Relaxed structures: TaNb5C6

In TaNb5C6 at 3 GPa, every Ta atom was replaced by V or Zr. Each began in the structure of TaNb5C6, and the atoms and the lattice relaxed at 3 GPa within its symmetry.

TaNb5C6 (R32), at 3 GPa, relaxed in r2SCAN (VASP):
{"group": "R32", "cell": {"a": 5.274, "c": 17.138}, "sites": [["C", "18f", 0.0004, 0.6683, 0.5832], ["Nb", "3a", 0, 0, 0], ["Nb", "6c", 0, 0, 0.1665], ["Nb", "6c", 0, 0, 0.3333], ["Ta", "3b", 0, 0, 0.5]]}

VNb5C6 (R32), at 3 GPa, relaxed in r2SCAN (VASP):
{"group": "R32", "cell": {"a": 5.228, "c": 16.932}, "sites": [["C", "18f", 0.0023, 0.6738, 0.5815], ["Nb", "3a", 0, 0, 0], ["Nb", "6c", 0, 0, 0.1678], ["Nb", "6c", 0, 0, 0.3381], ["V", "3b", 0, 0, 0.5]]}

VNb5C6 (R32), at 3 GPa, relaxed in PBE (VASP):
{"group": "R32", "cell": {"a": 5.221, "c": 17.012}, "sites": [["C", "18f", 0.0016, 0.6732, 0.5816], ["Nb", "3a", 0, 0, 0], ["Nb", "6c", 0, 0, 0.1675], ["Nb", "6c", 0, 0, 0.3373], ["V", "3b", 0, 0, 0.5]]}

ZrNb5C6 (R32), at 3 GPa, relaxed in r2SCAN (VASP):
{"group": "R32", "cell": {"a": 5.342, "c": 17.199}, "sites": [["C", "18f", 0.0027, 0.655, 0.4155], ["Nb", "3a", 0, 0, 0], ["Nb", "6c", 0, 0, 0.1668], ["Nb", "6c", 0, 0, 0.3295], ["Zr", "3b", 0, 0, 0.5]]}

ZrNb5C6 (R32), at 3 GPa, relaxed in PBE (VASP):
{"group": "R32", "cell": {"a": 5.333, "c": 17.27}, "sites": [["C", "18f", 0.0023, 0.6548, 0.4154], ["Nb", "3a", 0, 0, 0], ["Nb", "6c", 0, 0, 0.1669], ["Nb", "6c", 0, 0, 0.3303], ["Zr", "3b", 0, 0, 0.5]]}
